Computed properties of RhAg2Zn4 (I4/mmm)

This crystal was derived from RhPt2Zn4 (I4/mmm) by replacing Pt by Ag.

r2SCAN: meta-GGA DFT (our DFT code), gave the structure
HSE06: hybrid DFT (our DFT code), at the r2SCAN geometry
PBEsol: plane-wave DFT (our DFT code), relaxed for itself

Computing times, on virtual CPUs of a shared AMD EPYC server
Method | k-points | One run
r2SCAN (our DFT code) | 8×8×8 | 50 s on 1 CPU
PBEsol (our DFT code) | 8×8×8 | 31 s on 1 CPU
LAK (VASP) | 8×8×8 | not given
OFR2 (VASP) | 8×8×8 | not given
HSE06 (our DFT code) | 7×7×7 | 50 s on 6 CPUs
sX-LDA (VASP) | 6×6×6 | not given
PBEsol+DMFT (w2dynamics) | 10×10×10 | not given
One run is the wall time to compute the 7-atom cell from scratch, at fixed geometry with those k-points, plus any analysis of its bands, orbitals and charges, which differs between methods. sX-LDA (VASP) takes its exact exchange from every second k-point along each axis. DMFT's k-points and times are for primitive cells, which can have fewer atoms, and one run covers its bands and all the iterations of its loop.

The resistivity is only the part that phonons cause in a perfect, ordered crystal, by the Boltzmann equation with harmonic phonons and no thermal expansion. In tests, half of 74 compounds measured 1.1 to 2 times r2SCAN's value, or 1.2 to 2.1 times PBEsol's, in part from their defects. A quarter measured more, carbides often several times as much, and a few about a third less than was computed. The mean over directions is the inverse of the mean conductivity, and is near a polycrystal's value. HSE06 tends to make a metal's bands too wide and its moments too large, so a GGA is often nearer to measurement. The density of states is a broadened average over interpolated bands, and can be 20% or more from the value at the Fermi level itself.

data_RhAg2Zn4
_symmetry_space_group_name_H-M 'I4/mmm'
_symmetry_Int_Tables_number 139
_cell_length_a 5.558
_cell_length_b 5.558
_cell_length_c 7.243
_cell_angle_alpha 90
_cell_angle_beta 90
_cell_angle_gamma 90
loop_
_atom_site_label
_atom_site_fract_x
_atom_site_fract_y
_atom_site_fract_z
Zn1 0.25 0.25 0.25
Rh1 0 0 0
Ag1 0 0.5 0

At 0 K, r2SCAN finds no imaginary vibration in a supercell of 56 atoms.

Formation energy (eV/atom): r2SCAN gives −0.153, PBEsol gives −0.141
Volume per atom (Å³): r2SCAN gives 15.98, PBEsol gives 15.69
Resistivity from phonons at 300 K (mean over directions), in μΩ cm: r2SCAN gives 21.0, PBEsol gives 17.7
Bulk modulus (GPa): PBEsol gives 122
Density of states at E_F (states/eV per atom): r2SCAN gives 0.31, HSE06 gives 0.24, PBEsol gives 0.30

It has no band gap in r2SCAN. It has none in HSE06 or sX-LDA either. Dynamical mean-field theory (PBEsol+DMFT in w2dynamics; U = 4.5 eV and J = 0.67 eV on Rh d) describes the paramagnet at 600 K. Such results depend on U and J. The paramagnet is a Fermi liquid. It has a mass enhancement of 1.0 and no large unscreened d moment.